Relaxed structures: AlB3N4

Hydrostatic pressure was applied to AlB3N4. The atoms and the lattice relaxed at each pressure.

AlB3N4 (Amm2), unstable to distortion according to a learned potential, relaxed in rVV10 (VASP) (doubtful):
{"group": "Amm2", "cell": {"a": 2.653, "b": 13.086, "c": 9.433}, "sites": [["Al", "2a", 0, 0, 0.4347], ["Al", "2b", 0.5, 0, 0.1514], ["B", "2a", 0, 0, 0.8986], ["B", "2b", 0.5, 0, 0.6825], ["B", "4d", 0, 0.2485, 0.2519], ["B", "4e", 0.5, 0.2491, 0.0017], ["N", "2a", 0, 0, 0.0435], ["N", "2a", 0, 0, 0.616], ["N", "2b", 0.5, 0, 0.3284], ["N", "2b", 0.5, 0, 0.8297], ["N", "4d", 0, 0.2486, 0.4188], ["N", "4e", 0.5, 0.2473, 0.1687]]}

AlB3N4 (Amm2), at 0.5 GPa, relaxed in rVV10 (VASP):
{"group": "Amm2", "cell": {"a": 2.651, "b": 12.922, "c": 9.43}, "sites": [["Al", "2a", 0, 0, 0.4348], ["Al", "2b", 0.5, 0, 0.1515], ["B", "2a", 0, 0, 0.8986], ["B", "2b", 0.5, 0, 0.6825], ["B", "4d", 0, 0.2483, 0.2518], ["B", "4e", 0.5, 0.249, 0.0016], ["N", "2a", 0, 0, 0.0435], ["N", "2a", 0, 0, 0.6161], ["N", "2b", 0.5, 0, 0.3285], ["N", "2b", 0.5, 0, 0.8297], ["N", "4d", 0, 0.2486, 0.4187], ["N", "4e", 0.5, 0.247, 0.1686]]}

AlB3N4 (Amm2), at 1 GPa, relaxed in rVV10 (VASP):
{"group": "Amm2", "cell": {"a": 2.65, "b": 12.771, "c": 9.425}, "sites": [["Al", "2a", 0, 0, 0.4348], ["Al", "2b", 0.5, 0, 0.1515], ["B", "2a", 0, 0, 0.8987], ["B", "2b", 0.5, 0, 0.6825], ["B", "4d", 0, 0.2482, 0.2518], ["B", "4e", 0.5, 0.249, 0.0016], ["N", "2a", 0, 0, 0.0436], ["N", "2a", 0, 0, 0.6161], ["N", "2b", 0.5, 0, 0.3285], ["N", "2b", 0.5, 0, 0.8297], ["N", "4d", 0, 0.2484, 0.4187], ["N", "4e", 0.5, 0.2468, 0.1685]]}

AlB3N4 (Amm2), at 1.5 GPa, relaxed in rVV10 (VASP):
{"group": "Amm2", "cell": {"a": 2.648, "b": 12.638, "c": 9.421}, "sites": [["Al", "2a", 0, 0, 0.4348], ["Al", "2b", 0.5, 0, 0.1515], ["B", "2a", 0, 0, 0.8986], ["B", "2b", 0.5, 0, 0.6825], ["B", "4d", 0, 0.248, 0.2519], ["B", "4e", 0.5, 0.2489, 0.0016], ["N", "2a", 0, 0, 0.0435], ["N", "2a", 0, 0, 0.6161], ["N", "2b", 0.5, 0, 0.3285], ["N", "2b", 0.5, 0, 0.8297], ["N", "4d", 0, 0.2483, 0.4187], ["N", "4e", 0.5, 0.2466, 0.1686]]}

AlB3N4 (Amm2), at 2 GPa, relaxed in rVV10 (VASP):
{"group": "Amm2", "cell": {"a": 2.647, "b": 12.519, "c": 9.417}, "sites": [["Al", "2a", 0, 0, 0.4348], ["Al", "2b", 0.5, 0, 0.1516], ["B", "2a", 0, 0, 0.8986], ["B", "2b", 0.5, 0, 0.6824], ["B", "4d", 0, 0.2479, 0.2519], ["B", "4e", 0.5, 0.2488, 0.0016], ["N", "2a", 0, 0, 0.0435], ["N", "2a", 0, 0, 0.6161], ["N", "2b", 0.5, 0, 0.3285], ["N", "2b", 0.5, 0, 0.8297], ["N", "4d", 0, 0.2482, 0.4187], ["N", "4e", 0.5, 0.2464, 0.1685]]}
